Relaxed structures: Cd8S5Se3

The amount of Al in Cd8S5Se3 was varied, by putting it in place of one Cd atom (site 7 of 8) in cells of 48 and 16 atoms. In each cell the atoms and the lattice relaxed.

Al substituting for Cd (site 7 of 8) in Cd8S5Se3 (P3m1), 4.17% Al, relaxed in r2SCAN:
{"group": "P31m", "cell": {"a": 7.312, "c": 27.561}, "sites": [["Al", "1a", 0, 0, 0.4997], ["Cd", "1a", 0, 0, 0.9957], ["Cd", "2b", "1/3", "2/3", 0.5018], ["Cd", "2b", "1/3", "2/3", 0.9957], ["Cd", "3c", 0, 0.3283, 0.3683], ["Cd", "3c", 0, 0.3332, 0.1275], ["Cd", "3c", 0, 0.3358, 0.7529], ["Cd", "3c", 0, 0.6656, 0.2482], ["Cd", "3c", 0, 0.667, 0.8743], ["Cd", "3c", 0, 0.6697, 0.6314], ["S", "3c", 0, 0.3325, 0.2204], ["S", "3c", 0, 0.3338, 0.845], ["S", "3c", 0, 0.6626, 0.3422], ["S", "3c", 0, 0.6667, 0.9668], ["S", "3c", 0, 0.6699, 0.7226], ["Se", "1a", 0, 0, 0.0923], ["Se", "1a", 0, 0, 0.5876], ["Se", "2b", "1/3", "2/3", 0.0924], ["Se", "2b", "1/3", "2/3", 0.5967], ["Se", "3c", 0, 0.3092, 0.4681]]}

Al substituting for Cd (site 7 of 8) in Cd8S5Se3 (P3m1), 4.17% Al, relaxed in PBEsol:
{"group": "P31m", "cell": {"a": 7.245, "c": 27.337}, "sites": [["Al", "1a", 0, 0, 0.4998], ["Cd", "1a", 0, 0, 0.9955], ["Cd", "2b", "1/3", "2/3", 0.5019], ["Cd", "2b", "1/3", "2/3", 0.9956], ["Cd", "3c", 0, 0.3284, 0.3682], ["Cd", "3c", 0, 0.3332, 0.1275], ["Cd", "3c", 0, 0.3357, 0.7531], ["Cd", "3c", 0, 0.6656, 0.2481], ["Cd", "3c", 0, 0.667, 0.8744], ["Cd", "3c", 0, 0.6693, 0.6317], ["S", "3c", 0, 0.3325, 0.2203], ["S", "3c", 0, 0.3338, 0.8451], ["S", "3c", 0, 0.6627, 0.3419], ["S", "3c", 0, 0.6667, 0.9667], ["S", "3c", 0, 0.6696, 0.7229], ["Se", "1a", 0, 0, 0.0921], ["Se", "1a", 0, 0, 0.5886], ["Se", "2b", "1/3", "2/3", 0.0922], ["Se", "2b", "1/3", "2/3", 0.5968], ["Se", "3c", 0, 0.3117, 0.4676]]}

Al substituting for Cd (site 7 of 8) in Cd8S5Se3 (P3m1), 12.5% Al, relaxed in r2SCAN:
16
Lattice="4.2323 0 0 -2.1161 3.6652 0 0 0 27.1638" pbc="T T T"
Se 0 0 2.551
Cd 0 2.443 3.505
S 0 2.443 6.075
Cd 2.116 1.222 6.82
S 2.116 1.222 9.417
Cd 0 2.443 10.118
Se 0 2.443 12.892
Al 0 0 13.528
Se 0 0 15.961
Cd 2.116 1.222 17.021
S 2.116 1.222 19.522
Cd 0 2.443 20.371
S 0 2.443 22.9
Cd 2.116 1.222 23.711
S 2.116 1.222 26.258
Cd 0 0 27.045

Al substituting for Cd (site 7 of 8) in Cd8S5Se3 (P3m1), 12.5% Al, relaxed in PBEsol:
16
Lattice="4.1961 0 0 -2.098 3.6339 0 0 0 26.9497" pbc="T T T"
Se 0 0 2.524
Cd 0 2.423 3.473
S 0 2.423 6.019
Cd 2.098 1.211 6.756
S 2.098 1.211 9.331
Cd 0 2.423 10.018
Se 0 2.423 12.772
Al 0 0 13.43
Se 0 0 15.859
Cd 2.098 1.211 16.903
S 2.098 1.211 19.384
Cd 0 2.423 20.218
S 0 2.423 22.727
Cd 2.098 1.211 23.527
S 2.098 1.211 26.051
Cd 0 0 26.827
